Relaxed structures: Mg2TiO4

In Mg2TiO4, every Ti atom was replaced by Zr or Hf. Each began in the structure of Mg2TiO4, and the atoms and the lattice relaxed within its symmetry.

Mg2TiO4 (Pbam), relaxed in PBEsol (our DFT code):
{"group": "Pbam", "cell": {"a": 5.102, "b": 9.505, "c": 2.936}, "sites": [["Mg", "4g", 0.0229, 0.2915, 0], ["O", "4g", 0.211, 0.0767, 0], ["O", "4h", 0.2026, 0.8233, 0.5], ["Ti", "2b", 0, 0, 0.5]]}

Mg2TiO4 (Pbam), relaxed in r2SCAN-L (VASP):
{"group": "Pbam", "cell": {"a": 5.084, "b": 9.541, "c": 2.941}, "sites": [["Mg", "4g", 0.0198, 0.29, 0], ["O", "4g", 0.2099, 0.0793, 0], ["O", "4h", 0.2076, 0.8243, 0.5], ["Ti", "2b", 0, 0, 0.5]]}

Mg2ZrO4 (Pbam), relaxed in r2SCAN-L (VASP):
{"group": "Pbam", "cell": {"a": 5.141, "b": 9.992, "c": 3.113}, "sites": [["Mg", "4g", 0.0125, 0.2867, 0], ["O", "4g", 0.2067, 0.0913, 0], ["O", "4h", 0.2332, 0.8257, 0.5], ["Zr", "2b", 0, 0, 0.5]]}

Mg2HfO4 (Pbam), relaxed in PBEsol (our DFT code):
{"group": "Pbam", "cell": {"a": 5.156, "b": 9.923, "c": 3.09}, "sites": [["Hf", "2b", 0, 0, 0.5], ["Mg", "4g", 0.0153, 0.2875, 0], ["O", "4g", 0.2087, 0.0879, 0], ["O", "4h", 0.2258, 0.8248, 0.5]]}

Mg2HfO4 (Pbam), relaxed in r2SCAN (our DFT code):
{"group": "Pbam", "cell": {"a": 5.142, "b": 9.947, "c": 3.094}, "sites": [["Hf", "2b", 0, 0, 0.5], ["Mg", "4g", 0.0141, 0.287, 0], ["O", "4g", 0.2074, 0.0892, 0], ["O", "4h", 0.2285, 0.8257, 0.5]]}

Mg2HfO4 (Pbam), relaxed in r2SCAN-L (VASP):
{"group": "Pbam", "cell": {"a": 5.127, "b": 9.923, "c": 3.085}, "sites": [["Hf", "2b", 0, 0, 0.5], ["Mg", "4g", 0.013, 0.2873, 0], ["O", "4g", 0.2071, 0.0893, 0], ["O", "4h", 0.2294, 0.8259, 0.5]]}

Mg2ZrO4 (Pbam), held on the lattice of Mg2TiO4, relaxed in PBEsol (our DFT code):
{"group": "Pbam", "cell": {"a": 5.102, "b": 9.505, "c": 2.936}, "sites": [["Mg", "4g", 0.0482, 0.311, 0], ["O", "4g", 0.2419, 0.5523, 0], ["O", "4h", 0.1714, 0.8006, 0.5], ["Zr", "2b", 0, 0, 0.5]]}

Mg2ZrO4 (Pbam), held on the lattice of Mg2TiO4, relaxed in r2SCAN (our DFT code):
{"group": "Pbam", "cell": {"a": 5.089, "b": 9.532, "c": 2.941}, "sites": [["Mg", "4g", 0.0322, 0.2945, 0], ["O", "4g", 0.2407, 0.0735, 0], ["O", "4h", 0.1992, 0.8108, 0.5], ["Zr", "2b", 0, 0, 0.5]]}

Mg2ZrO4 (Pbam), held on the lattice of Mg2TiO4, relaxed in r2SCAN-L (VASP):
{"group": "Pbam", "cell": {"a": 5.085, "b": 9.541, "c": 2.941}, "sites": [["Mg", "4g", 0.0366, 0.2988, 0], ["O", "4g", 0.247, 0.0683, 0], ["O", "4h", 0.1923, 0.8077, 0.5], ["Zr", "2b", 0, 0, 0.5]]}
